Relaxed structures: CoPtNi2Al2

Films of CoPtNi2Al2 with (110) faces were cut to different thicknesses. Each has the bulk's composition, and bare surfaces. The in-plane lattice was held at the bulk's, and all atoms relaxed.

CoPtNi2Al2 (P4mm), spin-polarized, relaxed in PBEsol:
{"group": "P4mm", "cell": {"a": 2.829, "c": 8.991}, "sites": [["Al", "1b", 0.5, 0.5, 0.5027], ["Al", "1b", 0.5, 0.5, 0.8277], ["Co", "1a", 0, 0, 0.9831], ["Ni", "1a", 0, 0, 0.3549], ["Ni", "1a", 0, 0, 0.6658], ["Pt", "1b", 0.5, 0.5, 0.1658]]}

The (110) surface of CoPtNi2Al2 (P4mm), 4.0 Å film, spin-polarized, relaxed in PBEsol:
12
Lattice="8.9907 0 0 0 4.0006 0 0 0 15.0035" pbc="T T F"
Al 1.569 0 6.288
Al 4.458 0 6.295
Pt 7.496 0 6.553
Ni 2.999 2 6.62
Co 0.242 2 6.721
Ni 5.713 2 6.689
Co 0.242 0 8.283
Ni 5.713 0 8.315
Ni 2.999 0 8.383
Pt 7.496 2 8.45
Al 1.569 2 8.715
Al 4.458 2 8.709

The (110) surface of CoPtNi2Al2 (P4mm), 4.0 Å film, spin-polarized, relaxed in r2SCAN (doubtful):
12
Lattice="8.9876 0 0 0 4.0333 0 0 0 15.0035" pbc="T T F"
Al 4.475 0 6.304
Al 1.597 0 6.401
Pt 7.492 0 6.484
Co 0.111 2.017 6.606
Ni 3.044 2.017 6.612
Ni 5.749 2.017 6.698
Ni 5.749 0 8.305
Co 0.111 0 8.397
Ni 3.044 0 8.392
Pt 7.492 2.017 8.519
Al 1.597 2.017 8.603
Al 4.475 2.017 8.699

The (110) surface of CoPtNi2Al2 (P4mm), 6.0 Å film, spin-polarized, relaxed in PBEsol:
18
Lattice="8.9907 0 0 0 4.0006 0 0 0 17.007" pbc="T T F"
Al 4.508 0 6.341
Al 1.518 0 6.358
Ni 3.007 2 6.537
Pt 7.508 0 6.617
Co 0.173 2 6.645
Ni 5.782 2 6.622
Co 0.186 0 8.503
Ni 3.003 0 8.503
Ni 5.727 0 8.503
Al 1.624 2 8.503
Al 4.405 2 8.503
Pt 7.494 2 8.503
Pt 7.508 0 10.39
Co 0.173 2 10.362
Ni 5.782 2 10.385
Ni 3.007 2 10.47
Al 1.518 0 10.649
Al 4.508 0 10.666

The (110) surface of CoPtNi2Al2 (P4mm), 6.0 Å film, spin-polarized, relaxed in r2SCAN (doubtful):
18
Lattice="8.9876 0 0 0 4.0333 0 0 0 17.007" pbc="T T F"
Al 1.597 0 6.406
Al 4.52 0 6.354
Co 0.087 2.017 6.477
Pt 7.465 0 6.573
Ni 3.038 2.017 6.556
Ni 5.783 2.017 6.597
Co 0.169 0 8.503
Ni 3.002 0 8.503
Ni 5.73 0 8.503
Al 1.601 2.017 8.503
Al 4.421 2.017 8.503
Pt 7.504 2.017 8.503
Pt 7.465 0 10.434
Ni 5.783 2.017 10.41
Co 0.087 2.017 10.53
Ni 3.038 2.017 10.451
Al 1.597 0 10.601
Al 4.52 0 10.653

The (110) surface of CoPtNi2Al2 (P4mm), 8.0 Å film, spin-polarized, relaxed in PBEsol:
24
Lattice="8.9907 0 0 0 4.0006 0 0 0 19.0105" pbc="T T F"
Al 1.514 0 6.334
Al 4.512 0 6.333
Pt 7.506 0 6.609
Ni 2.995 2 6.557
Ni 5.805 2 6.649
Co 0.153 2 6.679
Co 0.2 0 8.443
Ni 3.002 0 8.453
Ni 5.747 0 8.489
Al 1.595 2 8.533
Al 4.42 2 8.511
Pt 7.504 2 8.553
Al 1.595 0 10.478
Al 4.42 0 10.499
Pt 7.504 0 10.457
Ni 5.747 2 10.521
Co 0.2 2 10.567
Ni 3.002 2 10.557
Co 0.153 0 12.331
Ni 5.805 0 12.362
Pt 7.506 2 12.402
Ni 2.995 0 12.453
Al 1.514 2 12.676
Al 4.512 2 12.677

The (110) surface of CoPtNi2Al2 (P4mm), 8.0 Å film, spin-polarized, relaxed in r2SCAN (doubtful):
24
Lattice="8.9876 0 0 0 4.0333 0 0 0 19.0105" pbc="T T F"
Al 1.613 0 6.347
Al 4.518 0 6.34
Pt 7.464 0 6.548
Co 0.07 2.017 6.485
Ni 3.033 2.017 6.563
Ni 5.784 2.017 6.637
Co 0.176 0 8.396
Ni 2.99 0 8.481
Ni 5.759 0 8.487
Al 1.578 2.017 8.502
Al 4.426 2.017 8.518
Pt 7.527 2.017 8.533
Al 1.578 0 10.508
Al 4.426 0 10.493
Pt 7.527 0 10.477
Ni 2.99 2.017 10.529
Ni 5.759 2.017 10.523
Co 0.176 2.017 10.614
Ni 3.033 0 12.447
Ni 5.784 0 12.373
Co 0.07 0 12.525
Pt 7.464 2.017 12.462
Al 1.613 2.017 12.663
Al 4.518 2.017 12.67
